Relaxed structures: TaSnSe4

One point defect at a time was put into TaSnSe4: Se vacancy (next to 3 Ta); Sn vacancy; Se-on-Sn antisite. The perfect cell has 24 atoms. Its lattice was held, and the atoms relaxed.

A neutral Se-on-Sn antisite in TaSnSe4 (P-3m1), 24-atom cell, relaxed in PBE+D3(BJ) (VASP):
{"group": "P-3m1", "cell": {"a": 7.296, "c": 12.146}, "sites": [["Se", "1b", 0, 0, 0.5], ["Se", "2d", "1/3", "2/3", 0.3641], ["Se", "2d", "1/3", "2/3", 0.8692], ["Se", "6i", 0.1635, 0.327, 0.6358], ["Se", "6i", 0.1667, 0.3334, 0.13], ["Sn", "3f", 0, 0.5, 0.5], ["Ta", "1a", 0, 0, 0], ["Ta", "3e", 0, 0.5, 0]]}
